Crystal record: In2S2BrI (Cm)

This crystal was modelled from Al2Te2BrI (Cm) by replacing Al by In, then replacing Te by S.

How was it computed?
The geometry is from HSE06+D3 (VASP, 450 eV cutoff) under symmetry constraints. Single-point runs followed with LDA+SOC (VASP). Values from r2SCAN+D3(BJ) (our DFT code) follow a separate relaxation.

Computing times, on virtual CPUs of a shared AMD EPYC server
Method | k-points | One run
HSE06+D3 (VASP) | 3×2×3 | not given
r2SCAN+D3(BJ) (our DFT code) | 5×4×5 | 63 s on 1 CPU
LDA+SOC (VASP) | 5×4×5 | not given
SCAN+rVV10 (VASP) | 5×4×5 | not given
RS-DDH (VASP) | 3×2×3 | not given
RPA@r2SCAN (VASP) | n/a | not given
One run is the wall time to compute the 6-atom cell from scratch, at fixed geometry with those k-points, plus any analysis of its bands, orbitals and charges, which differs between methods. One run of RS-DDH (VASP) leaves out the run for its permittivity. Semilocal runs correct the energies, forces and stresses of HSE06+D3 (VASP) for a coarse k-mesh, and a single run's time leaves them out. The RPA's time for a cell covers about twenty starts of its program, on the primitive cell and several k-meshes, which count as one run.

The formation energy's elemental references include the Br2 molecule, the I2 molecule and the S8 molecule. HSE06+D3 (VASP): In tests on layered crystals, this functional mostly had a layer's own lattice within 1%, but put the layers 2 to 3% too far apart. The HSE06+D3 k-mesh is coarse, which can put its gap about 0.1 eV off.

Where are the atoms?
The crystal is monoclinic, Cm (No. 8), with a = 14.456 Å, b = 4.069 Å, c = 7.448 Å, β = 120.0°. Its sites are In 2a (0.9723, 0, 0.930), 2a (0.6802, 0, 0.949); Br 2a (0.9252, 0, 0.215); S 2a (0.4714, 0, 0.739), 2a (0.1822, 0, 0.143); I 2a (0.7178, 0, 0.627). In has 1 Br at 2.53 to 3.07, 1 I at 2.71 to 3.21 and 3 S at 2.48 to 2.63 Å.

What is known of its stability?
At 0 K, HSE06+D3 finds no imaginary vibration at the zone centre. The RPA's numerical error is about 5 meV per atom in a crystal with a clear gap and 15 in one without, or at times three times that, so it doesn't resolve smaller differences. In RPA@r2SCAN (VASP), at the HSE06+D3 geometry, this crystal's formation energy from the elements is −0.845 eV/atom.

What does the calculation predict?
Property | HSE06+D3 | r2SCAN+D3(BJ) | LDA+SOC
Band gap (eV) | 2.64 | 2.06 | 1.27
Formation energy (eV/atom) | n/a | −0.904 | n/a
Volume per atom (Å³) | 31.62 | 30.53 | n/a
Harmonic-mean electron mass (m_e) | n/a | 0.257 | n/a
Highest TO phonon at Γ (cm⁻¹) | 317 | 316 | n/a

In HSE06+D3 the gap is direct; the valence edge is mainly I p.